Relaxed structures: Ga3NP2

In Ga3NP2, one P atom in 8 (site 2 of 2) was replaced by S, As or Se. All runs used one cell of 24 atoms, in which the atoms and the lattice relaxed.

Ga3NP2 (R3), relaxed in r2SCAN+D3(BJ)-ATM:
{"group": "R3", "cell": {"a": 6.248, "c": 17.879}, "sites": [["Ga", "3a", 0, 0, 0.3412], ["Ga", "3a", 0, 0, 0.6846], ["Ga", "3a", 0, 0, 0.9989], ["Ga", "9b", 0.0061, 0.63, 0.1589], ["N", "3a", 0, 0, 0.4539], ["N", "3a", 0, 0, 0.7948], ["P", "3a", 0, 0, 0.1262], ["P", "9b", 0.0119, 0.6674, 0.2906]]}

Ga3NP2 (R3), relaxed in PBE0:
{"group": "R3", "cell": {"a": 6.27, "c": 17.908}, "sites": [["Ga", "3a", 0, 0, 0.341], ["Ga", "3a", 0, 0, 0.6845], ["Ga", "3a", 0, 0, 0.9982], ["Ga", "9b", 0.0064, 0.6303, 0.1592], ["N", "3a", 0, 0, 0.454], ["N", "3a", 0, 0, 0.7949], ["P", "3a", 0, 0, 0.1259], ["P", "9b", 0.0119, 0.6675, 0.2907]]}

Ga3NP2 (R3), relaxed in HSE06:
{"group": "R3", "cell": {"a": 6.274, "c": 17.916}, "sites": [["Ga", "3a", 0, 0, 0.341], ["Ga", "3a", 0, 0, 0.6845], ["Ga", "3a", 0, 0, 0.9982], ["Ga", "9b", 0.0064, 0.6302, 0.1591], ["N", "3a", 0, 0, 0.454], ["N", "3a", 0, 0, 0.7949], ["P", "3a", 0, 0, 0.1259], ["P", "9b", 0.0119, 0.6675, 0.2908]]}

S substituting for P (site 2 of 2) in Ga3NP2 (R3), 1 in 8, relaxed in r2SCAN:
24
Lattice="3.1637 -5.4797 0 3.1637 5.4797 0 0 3.6531 11.8791" pbc="T T T"
Ga 3.164 -1.827 0.125
Ga 3.164 1.827 0.296
N 3.164 -1.827 2.142
N 3.164 1.827 2.272
S 3.164 5.48 2.285
Ga 3.873 -0.03 2.83
Ga 1.201 2.141 2.83
Ga 4.417 3.369 2.83
P 4.2 -0.056 5.179
P 1.015 1.87 5.179
P 4.276 3.666 5.179
Ga 3.164 1.827 5.926
Ga 3.164 5.48 6.094
Ga 3.164 -1.827 6.229
N 3.164 5.48 8.106
N 3.164 -1.827 8.205
P 3.164 1.827 8.213
Ga 4.367 -0.212 8.751
Ga 0.797 1.803 8.751
Ga 4.327 3.888 8.751
P 4.283 0 11.139
P 1.022 1.77 11.139
P 4.185 3.709 11.139
Ga 3.164 -1.827 11.857

S substituting for P (site 2 of 2) in Ga3NP2 (R3), 1 in 8, relaxed in PBEsol:
24
Lattice="3.1558 -5.466 0 3.1558 5.466 0 0 3.644 11.8504" pbc="T T T"
Ga 3.156 -1.822 0.119
Ga 3.156 1.822 0.302
N 3.156 -1.822 2.132
N 3.156 1.822 2.275
S 3.156 5.466 2.289
Ga 3.865 -0.031 2.82
Ga 1.196 2.135 2.82
Ga 4.406 3.363 2.82
P 4.19 -0.059 5.163
P 1.009 1.867 5.163
P 4.268 3.658 5.163
Ga 3.156 1.822 5.913
Ga 3.156 5.466 6.079
Ga 3.156 -1.822 6.22
N 3.156 5.466 8.086
N 3.156 -1.822 8.192
P 3.156 1.822 8.202
Ga 4.359 -0.216 8.727
Ga 0.789 1.799 8.727
Ga 4.319 3.883 8.727
P 4.276 0.002 11.108
P 1.019 1.762 11.108
P 4.172 3.702 11.108
Ga 3.156 -1.822 11.832

S substituting for P (site 2 of 2) in Ga3NP2 (R3), 1 in 8, relaxed in r2SCAN+D3(BJ)-ATM:
24
Lattice="3.1521 -5.4597 0 3.1521 5.4597 0 0 3.6398 11.8448" pbc="T T T"
Ga 3.152 -1.82 0.124
Ga 3.152 1.82 0.296
N 3.152 -1.82 2.134
N 3.152 1.82 2.268
S 3.152 5.46 2.28
Ga 3.858 -0.03 2.822
Ga 1.197 2.134 2.822
Ga 4.401 3.356 2.822
P 4.185 -0.057 5.161
P 1.01 1.863 5.161
P 4.261 3.653 5.161
Ga 3.152 1.82 5.909
Ga 3.152 5.46 6.076
Ga 3.152 -1.82 6.212
N 3.152 5.46 8.083
N 3.152 -1.82 8.183
P 3.152 1.82 8.191
Ga 4.352 -0.212 8.727
Ga 0.793 1.797 8.727
Ga 4.312 3.875 8.727
P 4.268 0.001 11.105
P 1.019 1.763 11.105
P 4.169 3.696 11.105
Ga 3.152 -1.82 11.824

S substituting for P (site 2 of 2) in Ga3NP2 (R3), 1 in 8, relaxed in HSE06:
24
Lattice="3.1707 -5.4918 0 3.1707 5.4918 0 0 3.6612 11.8824" pbc="T T T"
Ga 3.171 -1.831 0.127
Ga 3.171 1.831 0.299
N 3.171 -1.831 2.148
N 3.171 1.831 2.276
S 3.171 5.492 2.29
Ga 3.88 -0.03 2.827
Ga 1.205 2.146 2.827
Ga 4.427 3.376 2.827
P 4.208 -0.057 5.18
P 1.017 1.876 5.18
P 4.287 3.673 5.18
Ga 3.171 1.831 5.938
Ga 3.171 5.492 6.1
Ga 3.171 -1.831 6.238
N 3.171 5.492 8.106
N 3.171 -1.831 8.209
P 3.171 1.831 8.23
Ga 4.38 -0.217 8.741
Ga 0.792 1.807 8.741
Ga 4.34 3.902 8.741
P 4.294 0.001 11.142
P 1.025 1.773 11.142
P 4.193 3.718 11.142
Ga 3.171 -1.831 11.859

As substituting for P (site 2 of 2) in Ga3NP2 (R3), 1 in 8, relaxed in r2SCAN:
24
Lattice="3.1444 -5.4462 0 3.1444 5.4462 0 0 3.6308 11.9821" pbc="T T T"
Ga 3.144 -1.815 0.141
Ga 3.144 1.815 0.321
N 3.144 -1.815 2.168
N 3.144 1.815 2.302
As 3.144 5.446 2.275
Ga 3.891 -0.033 2.871
Ga 1.171 2.093 2.871
Ga 4.372 3.386 2.871
P 4.149 -0.065 5.234
P 1.014 1.886 5.234
P 4.271 3.625 5.234
Ga 3.144 1.815 5.982
Ga 3.144 5.446 6.119
Ga 3.144 -1.815 6.326
N 3.144 5.446 8.146
N 3.144 -1.815 8.301
P 3.144 1.815 8.261
Ga 4.35 -0.194 8.842
Ga 0.802 1.776 8.842
Ga 4.282 3.864 8.842
P 4.271 0.011 11.207
P 1.019 1.742 11.207
P 4.143 3.693 11.207
Ga 3.144 -1.815 11.902

As substituting for P (site 2 of 2) in Ga3NP2 (R3), 1 in 8, relaxed in PBEsol:
24
Lattice="3.1368 -5.4331 0 3.1368 5.4331 0 0 3.6221 11.9625" pbc="T T T"
Ga 3.137 -1.811 0.138
Ga 3.137 1.811 0.332
N 3.137 -1.811 2.16
N 3.137 1.811 2.308
As 3.137 5.433 2.281
Ga 3.872 -0.034 2.863
Ga 1.171 2.097 2.863
Ga 4.367 3.371 2.863
P 4.137 -0.071 5.221
P 1.007 1.886 5.221
P 4.267 3.618 5.221
Ga 3.137 1.811 5.975
Ga 3.137 5.433 6.106
Ga 3.137 -1.811 6.329
N 3.137 5.433 8.127
N 3.137 -1.811 8.299
P 3.137 1.811 8.257
Ga 4.344 -0.198 8.823
Ga 0.793 1.77 8.823
Ga 4.273 3.861 8.823
P 4.267 0.014 11.184
P 1.015 1.731 11.184
P 4.128 3.688 11.184
Ga 3.137 -1.811 11.884

As substituting for P (site 2 of 2) in Ga3NP2 (R3), 1 in 8, relaxed in r2SCAN+D3(BJ)-ATM:
24
Lattice="3.1338 -5.4278 0 3.1338 5.4278 0 0 3.6186 11.946" pbc="T T T"
Ga 3.134 -1.809 0.139
Ga 3.134 1.809 0.322
N 3.134 -1.809 2.161
N 3.134 1.809 2.298
As 3.134 5.428 2.27
Ga 3.877 -0.033 2.862
Ga 1.167 2.087 2.862
Ga 4.358 3.374 2.862
P 4.135 -0.066 5.216
P 1.009 1.88 5.216
P 4.257 3.614 5.216
Ga 3.134 1.809 5.964
Ga 3.134 5.428 6.1
Ga 3.134 -1.809 6.309
N 3.134 5.428 8.121
P 3.134 1.809 8.239
N 3.134 -1.809 8.279
Ga 4.336 -0.194 8.815
Ga 0.798 1.77 8.815
Ga 4.268 3.852 8.815
P 4.258 0.012 11.172
P 1.016 1.734 11.172
P 4.128 3.681 11.172
Ga 3.134 -1.809 11.867

As substituting for P (site 2 of 2) in Ga3NP2 (R3), 1 in 8, relaxed in PBE0:
24
Lattice="3.1447 -5.4468 0 3.1447 5.4468 0 0 3.6312 11.9653" pbc="T T T"
Ga 3.145 -1.816 0.135
Ga 3.145 1.816 0.321
N 3.145 -1.816 2.167
N 3.145 1.816 2.303
As 3.145 5.447 2.267
Ga 3.891 -0.034 2.872
Ga 1.17 2.094 2.872
Ga 4.374 3.387 2.872
P 4.15 -0.066 5.228
P 1.013 1.886 5.228
P 4.272 3.627 5.228
Ga 3.145 1.816 5.961
Ga 3.145 5.447 6.104
Ga 3.145 -1.816 6.317
N 3.145 5.447 8.136
P 3.145 1.816 8.246
N 3.145 -1.816 8.293
Ga 4.352 -0.193 8.834
Ga 0.802 1.775 8.834
Ga 4.281 3.865 8.834
P 4.272 0.012 11.193
P 1.019 1.741 11.193
P 4.143 3.694 11.193
Ga 3.145 -1.816 11.873

As substituting for P (site 2 of 2) in Ga3NP2 (R3), 1 in 8, relaxed in HSE06:
24
Lattice="3.1471 -5.451 0 3.1471 5.451 0 0 3.634 11.9709" pbc="T T T"
Ga 3.147 -1.817 0.135
Ga 3.147 1.817 0.321
N 3.147 -1.817 2.168
N 3.147 1.817 2.304
As 3.147 5.451 2.269
Ga 3.893 -0.034 2.872
Ga 1.171 2.097 2.872
Ga 4.377 3.389 2.872
P 4.153 -0.066 5.23
P 1.014 1.888 5.23
P 4.275 3.629 5.23
Ga 3.147 1.817 5.964
Ga 3.147 5.451 6.107
Ga 3.147 -1.817 6.32
N 3.147 5.451 8.139
N 3.147 -1.817 8.297
P 3.147 1.817 8.25
Ga 4.356 -0.194 8.838
Ga 0.801 1.776 8.838
Ga 4.285 3.869 8.838
P 4.276 0.012 11.198
P 1.02 1.742 11.198
P 4.146 3.697 11.198
Ga 3.147 -1.817 11.878

Se substituting for P (site 2 of 2) in Ga3NP2 (R3), 1 in 8, relaxed in r2SCAN:
24
Lattice="3.1708 -5.492 0 3.1708 5.492 0 0 3.6614 11.9325" pbc="T T T"
Ga 3.171 -1.831 0.125
Ga 3.171 1.831 0.298
N 3.171 -1.831 2.153
N 3.171 1.831 2.283
Se 3.171 5.492 2.306
Ga 3.818 -0.03 2.87
Ga 1.236 2.201 2.87
Ga 4.459 3.321 2.87
P 4.195 -0.057 5.213
P 1.024 1.888 5.213
P 4.294 3.661 5.213
Ga 3.171 1.831 5.97
Ga 3.171 5.492 6.106
Ga 3.171 -1.831 6.278
N 3.171 5.492 8.125
N 3.171 -1.831 8.253
P 3.171 1.831 8.253
Ga 4.383 -0.206 8.784
Ga 0.801 1.799 8.784
Ga 4.329 3.899 8.784
P 4.302 0.013 11.175
P 1.031 1.76 11.175
P 4.18 3.719 11.175
Ga 3.171 -1.831 11.827

Se substituting for P (site 2 of 2) in Ga3NP2 (R3), 1 in 8, relaxed in PBEsol:
24
Lattice="3.1627 -5.4779 0 3.1627 5.4779 0 0 3.6519 11.9018" pbc="T T T"
Ga 3.163 -1.826 0.119
Ga 3.163 1.826 0.306
N 3.163 -1.826 2.142
N 3.163 1.826 2.285
Se 3.163 5.478 2.311
Ga 3.804 -0.031 2.86
Ga 1.234 2.2 2.86
Ga 4.451 3.31 2.86
P 4.183 -0.061 5.196
P 1.018 1.886 5.196
P 4.287 3.653 5.196
Ga 3.163 1.826 5.956
Ga 3.163 5.478 6.086
Ga 3.163 -1.826 6.27
N 3.163 5.478 8.101
N 3.163 -1.826 8.24
P 3.163 1.826 8.242
Ga 4.375 -0.21 8.758
Ga 0.793 1.794 8.758
Ga 4.32 3.894 8.758
P 4.296 0.015 11.142
P 1.027 1.75 11.142
P 4.165 3.713 11.142
Ga 3.163 -1.826 11.8

Se substituting for P (site 2 of 2) in Ga3NP2 (R3), 1 in 8, relaxed in r2SCAN+D3(BJ)-ATM:
24
Lattice="3.1598 -5.473 0 3.1598 5.473 0 0 3.6487 11.8957" pbc="T T T"
Ga 3.16 -1.824 0.123
Ga 3.16 1.824 0.299
N 3.16 -1.824 2.145
N 3.16 1.824 2.278
Se 3.16 5.473 2.302
Ga 3.803 -0.03 2.861
Ga 1.232 2.194 2.861
Ga 4.444 3.309 2.861
P 4.181 -0.058 5.195
P 1.019 1.882 5.195
P 4.28 3.65 5.195
Ga 3.16 1.824 5.952
Ga 3.16 5.473 6.087
Ga 3.16 -1.824 6.26
N 3.16 5.473 8.1
N 3.16 -1.824 8.23
P 3.16 1.824 8.23
Ga 4.368 -0.206 8.757
Ga 0.797 1.793 8.757
Ga 4.314 3.886 8.757
P 4.288 0.013 11.139
P 1.027 1.753 11.139
P 4.164 3.707 11.139
Ga 3.16 -1.824 11.792
